Relaxed structures: NiB

Biaxial strain was applied to NiB in the (100) plane. Positive strain is tensile. The atoms and the rest of the lattice relaxed, so that the only stress is the imposed one.

NiB (Cmcm), -0.8% biaxial strain in the (100) plane, relaxed in PBEsol (our DFT code):
{"group": "Cmcm", "cell": {"a": 2.923, "b": 7.244, "c": 2.944}, "sites": [["B", "4c", 0, 0.4315, 0.25], ["Ni", "4c", 0, 0.1467, 0.25]]}

NiB (Cmcm), -0.8% biaxial strain in the (100) plane, relaxed in r2SCAN (our DFT code):
{"group": "Cmcm", "cell": {"a": 2.947, "b": 7.247, "c": 2.938}, "sites": [["B", "4c", 0, 0.4317, 0.75], ["Ni", "4c", 0, 0.1467, 0.75]]}

NiB (Cmcm), -1.6% biaxial strain in the (100) plane, relaxed in PBEsol (our DFT code):
{"group": "Cmcm", "cell": {"a": 2.95, "b": 7.185, "c": 2.92}, "sites": [["B", "4c", 0, 0.4312, 0.75], ["Ni", "4c", 0, 0.1467, 0.75]]}

NiB (Cmcm), -1.6% biaxial strain in the (100) plane, relaxed in r2SCAN (our DFT code):
{"group": "Cmcm", "cell": {"a": 2.972, "b": 7.188, "c": 2.915}, "sites": [["B", "4c", 0, 0.4313, 0.75], ["Ni", "4c", 0, 0.1467, 0.75]]}

NiB (Cmcm), -2.4% biaxial strain in the (100) plane, relaxed in PBEsol (our DFT code):
{"group": "Cmcm", "cell": {"a": 2.977, "b": 7.127, "c": 2.897}, "sites": [["B", "4c", 0, 0.4309, 0.75], ["Ni", "4c", 0, 0.1466, 0.75]]}

NiB (Cmcm), -2.4% biaxial strain in the (100) plane, relaxed in PBE (VASP):
{"group": "Cmcm", "cell": {"a": 3.028, "b": 7.189, "c": 2.91}, "sites": [["B", "4c", 0, 0.4322, 0.75], ["Ni", "4c", 0, 0.147, 0.75]]}

NiB (Cmcm), -2.4% biaxial strain in the (100) plane, relaxed in r2SCAN (our DFT code):
{"group": "Cmcm", "cell": {"a": 2.998, "b": 7.13, "c": 2.891}, "sites": [["B", "4c", 0, 0.431, 0.75], ["Ni", "4c", 0, 0.1467, 0.75]]}

NiB (Cmcm), -2.4% biaxial strain in the (100) plane, other dimensions held, relaxed in PBEsol (our DFT code):
{"group": "Cmcm", "cell": {"a": 2.894, "b": 7.127, "c": 2.897}, "sites": [["B", "4c", 0, 0.4308, 0.25], ["Ni", "4c", 0, 0.147, 0.25]]}

NiB (Cmcm), -2.4% biaxial strain in the (100) plane, other dimensions held, relaxed in r2SCAN (our DFT code):
{"group": "Cmcm", "cell": {"a": 2.92, "b": 7.13, "c": 2.891}, "sites": [["B", "4c", 0, 0.4309, 0.75], ["Ni", "4c", 0, 0.1469, 0.75]]}
